Relaxed structures: SrMoO4

In SrMoO4, every O atom was replaced by S or Se. Each began in the structure of SrMoO4, and the atoms and the lattice relaxed within its symmetry.

SrMoS4 (I41/a), relaxed in PBEsol (VASP):
{"group": "I4_1/a", "origin": 2, "cell": {"a": 6.231, "c": 15.524}, "sites": [["Mo", "4a", 0, 0.25, 0.125], ["S", "16f", 0.1212, 0.013, 0.7954], ["Sr", "4b", 0, 0.25, 0.625]]}

SrMoSe4 (I41/a), relaxed in PBEsol (VASP):
{"group": "I4_1/a", "origin": 2, "cell": {"a": 6.471, "c": 16.411}, "sites": [["Mo", "4a", 0, 0.25, 0.125], ["Se", "16f", 0.1207, 0.0189, 0.7948], ["Sr", "4b", 0, 0.25, 0.625]]}
